Sc2GaPO7 (Cm)

Sc2GaPO7 was built from Ga3PO7 (R3m) by replacing 66.7% of the Ga by Sc in an ordered pattern.

LDA: plane-wave DFT (VASP), gave the structure
SevenNet-0: machine-learned potential, relaxed for itself

Computing times, on virtual CPUs of a shared server
Method | k-points | One run
LDA (VASP) | 5×5×5 | 3.3 min on 1 CPU
SevenNet-0 | n/a | under 1 s on 1 CPU
One run is the wall time to compute the 11-atom cell from scratch, at fixed geometry with those k-points, plus any analysis of its bands, orbitals and charges, which differs between methods.

A machine-learned potential finds that this structure, once disturbed, distorts and gains at least 12 meV per atom. The formation energy's elemental references include orthorhombic P. In LDA, the valence edge lies off the points of symmetry and was only roughly located, which at times puts the hole mass 10% or more off.

{"space_group": "Cm (No. 8)", "abc_angstrom": [6.492, 8.499, 4.798], "angles": [90, 103.31, 90], "sites": [["O", "2a", 0.2999, 0, 0.0247], ["O", "4b", 0.0633, 0.3203, 0.7464], ["O", "2a", 0.7212, 0, 0.3177], ["O", "4b", 0.09, 0.1484, 0.3185], ["O", "2a", 0.9139, 0, 0.8634], ["P", "2a", 0.1006, 0, 0.1346], ["Ga", "2a", 0.5672, 0, 0.9531], ["Sc", "4b", 0.3111, 0.3079, 0.5541]]}

Sc has 6 O at 2.00 to 2.37 Å; Ga has 5 O at 1.80 to 2.39 Å; P has 4 O at 1.51 to 1.56 Å.

Property | LDA | SevenNet-0
Band gap (eV) | 4.54 | n/a
Formation energy (eV/atom) | −3.159 | −2.815
Volume per atom (Å³) | 11.71 | 12.57
Harmonic-mean electron mass (m_e) | 2.463 | n/a
Harmonic-mean hole mass (m_e) | 2.61 | n/a

In LDA the gap is indirect; the valence edge is mainly O p; the conduction edge is mainly Sc d. TASK in the program GPAW has no result, as it didn't converge within the allowed steps.

At 0 K, SevenNet-0 finds it unstable, with imaginary vibration at the zone centre (down to 76i cm⁻¹).